Relaxed structures: Ga2AlAs3

In strained Ga2AlAs3, one Ga atom in 10 was replaced by Si, Ge or Sn. All runs used one cell of 30 atoms, in which the atoms and the lattice normal to the strained plane relaxed.

Ga2AlAs3 (I-4m2), under -1.2% of biaxial strain in the (001) plane, relaxed in PBEsol (GPAW):
{"group": "I-4m2", "cell": {"a": 3.963, "c": 17.299}, "sites": [["Al", "2a", 0, 0, 0], ["As", "2d", 0, 0.5, 0.75], ["As", "4f", 0, 0.5, 0.083], ["Ga", "4e", 0, 0, 0.3333]]}

Si substituting for Ga in Ga2AlAs3 (I-4m2), under -1.2% of biaxial strain in the (001) plane, 1 in 10, relaxed in PBEsol (GPAW):
30
Lattice="-7.9266 -3.9633 0 3.9633 -7.9266 0 1.9817 5.945 8.6488" pbc="T T T"
Al -3.96 -7.917 0
Al 0 -7.927 0
Al -0.003 -0.009 0
As -1.982 -7.961 1.427
As 1.982 -7.892 1.427
As -1.982 -3.963 1.432
As -5.94 -4.017 1.468
As 1.976 -3.91 1.468
Ga -2.001 -5.963 2.852
Ga 1.961 -5.931 2.909
Ga -5.924 -1.996 2.909
Ga -1.963 -1.963 2.852
Si 1.982 -1.982 2.891
As -4.014 -5.948 4.295
As -0.036 -5.947 4.326
As -3.927 -1.979 4.326
As 0.05 -1.979 4.295
As 0 1.982 4.318
Ga -3.971 -3.953 5.768
Ga 0.008 -3.973 5.768
Ga 3.927 -3.98 5.768
Ga -3.963 0 5.764
Ga 0.037 0.016 5.768
As -1.982 -3.963 7.221
As 1.965 -3.978 7.239
As -1.969 -0.016 7.193
As 1.998 0.015 7.239
As 1.969 3.979 7.193
Al -1.97 1.946 8.645
Al 1.97 2.018 8.645

Ge substituting for Ga in Ga2AlAs3 (I-4m2), under -1.2% of biaxial strain in the (001) plane, 1 in 10, relaxed in PBEsol (GPAW):
30
Lattice="-7.9266 -3.9633 0 3.9633 -7.9266 0 1.9817 5.945 8.718" pbc="T T T"
Al 0 -7.927 0.008
As -1.983 -7.935 1.448
As 1.983 -7.918 1.448
As -1.982 -3.963 1.44
As 1.983 -3.99 1.426
As -5.946 -3.936 1.426
Ga 1.979 -5.952 2.923
Ga -1.98 -5.946 2.888
Ga -5.942 -1.975 2.923
Ga -1.984 -1.98 2.888
Ge 1.982 -1.982 2.904
As -3.943 -5.944 4.379
As -0.011 -5.945 4.356
As -3.952 -1.982 4.356
As -0.02 -1.983 4.379
As 0 1.982 4.363
Ga 0.002 -3.98 5.821
Ga 3.957 -3.976 5.826
Ga -3.965 -3.947 5.821
Ga -3.963 0 5.803
Ga 0.007 0.013 5.826
As -1.982 -3.963 7.274
As 1.979 -3.961 7.28
As -1.988 -0.002 7.265
As 1.984 -0.003 7.28
As 1.988 3.965 7.265
Al -1.969 -1.98 8.71
Al 5.932 -1.983 8.71
Al -1.972 1.976 8.706
Al 1.972 1.987 8.706

Sn substituting for Ga in Ga2AlAs3 (I-4m2), under -1.2% of biaxial strain in the (001) plane, 1 in 10, relaxed in PBEsol (GPAW):
30
Lattice="-7.9266 -3.9633 0 3.9633 -7.9266 0 1.9817 5.945 8.7926" pbc="T T T"
Al 0 -7.927 0.009
As 1.986 -4.099 1.368
As -1.982 -3.963 1.448
As -5.949 -3.828 1.368
As -1.979 -7.911 1.461
As 1.979 -7.943 1.461
Ga -1.94 -5.933 2.912
Ga -2.023 -1.993 2.912
Sn 1.982 -1.982 2.921
Ga 1.991 -5.991 2.954
Ga -5.955 -1.936 2.954
As 0.013 -5.949 4.396
As -3.976 -1.978 4.396
As 0 1.982 4.406
As -3.842 -5.938 4.478
As -0.122 -1.988 4.478
Ga 0 -4.002 5.887
Ga 3.977 -3.987 5.891
Ga -3.963 -3.924 5.887
Ga -3.963 0 5.855
Ga -0.014 0.024 5.891
As -1.982 -3.963 7.337
As 1.99 -3.947 7.332
As -2 0.008 7.34
As 1.973 -0.016 7.332
As 2 3.955 7.34
Al -1.944 -1.983 8.77
Al 5.907 -1.98 8.77
Al -1.957 1.997 8.763
Al 1.957 1.966 8.763
